Relaxed structures: CsZrBr3

Films of CsZrBr3 with (10-10) faces were cut to different thicknesses. Each has the bulk's composition, and bare surfaces. Indices refer to the conventional cell of the ordered crystal (P63/mmc). The in-plane lattice was held at the bulk's, and all atoms relaxed.

CsZrBr3 (P63/mmc), relaxed in PBEsol (Quantum ESPRESSO):
{"group": "P6_3/mmc", "cell": {"a": 7.957, "c": 5.73}, "sites": [["Br", "6h", 0.1716, 0.3432, 0.25], ["Cs", "2d", "1/3", "2/3", 0.75], ["Zr", "2a", 0, 0, 0]]}

The (10-10) surface of CsZrBr3 (P63/mmc), 6.9 Å film, relaxed in PBEsol (Quantum ESPRESSO):
10
Lattice="7.9572 0 0 0 5.7304 0 0 0 17.7299" pbc="T T F"
Br 3.979 1.433 6.505
Cs 0 1.433 6.91
Br 1.924 4.298 7.665
Br 6.033 4.298 7.665
Zr 3.979 0 8.865
Zr 3.979 2.865 8.865
Br 1.924 1.433 10.064
Br 6.033 1.433 10.064
Cs 0 4.298 10.82
Br 3.979 4.298 11.225

The (10-10) surface of CsZrBr3 (P63/mmc), 13.8 Å film, relaxed in PBEsol (Quantum ESPRESSO):
20
Lattice="7.9572 0 0 0 5.7304 0 0 0 24.6197" pbc="T T F"
Br 3.979 1.433 6.467
Cs 0 1.433 6.945
Br 1.914 4.298 7.671
Br 6.043 4.298 7.671
Zr 3.979 0.004 8.821
Zr 3.979 2.861 8.821
Br 1.948 1.433 10.062
Br 6.01 1.433 10.062
Cs 0 4.298 11.199
Br 3.979 4.298 11.196
Br 0 1.433 13.424
Cs 3.979 1.433 13.421
Br 2.031 4.298 14.558
Br 5.926 4.298 14.558
Zr 0 2.869 15.799
Zr 0 5.727 15.799
Br 2.064 1.433 16.949
Br 5.893 1.433 16.949
Cs 3.979 4.298 17.674
Br 0 4.298 18.152

The (10-10) surface of CsZrBr3 (P63/mmc), 20.7 Å film, relaxed in PBEsol (Quantum ESPRESSO):
30
Lattice="7.9572 0 0 0 5.7304 0 0 0 31.5095" pbc="T T F"
Br 3.979 1.433 6.463
Cs 0 1.433 6.939
Br 1.915 4.298 7.665
Br 6.043 4.298 7.665
Zr 3.979 0.003 8.815
Zr 3.979 2.862 8.815
Br 1.948 1.433 10.053
Br 6.009 1.433 10.053
Cs 0 4.298 11.193
Br 3.979 4.298 11.189
Br 0 1.433 13.387
Cs 3.979 1.433 13.453
Br 2.047 4.298 14.566
Br 5.91 4.298 14.566
Zr 0 0 15.755
Zr 0 2.865 15.755
Br 2.047 1.433 16.943
Br 5.91 1.433 16.943
Br 0 4.298 18.122
Cs 3.979 4.298 18.057
Cs 0 1.433 20.317
Br 3.979 1.433 20.32
Br 1.948 4.298 21.456
Br 6.009 4.298 21.456
Zr 3.979 2.869 22.694
Zr 3.979 5.727 22.694
Br 1.915 1.433 23.844
Br 6.043 1.433 23.844
Cs 0 4.298 24.571
Br 3.979 4.298 25.047
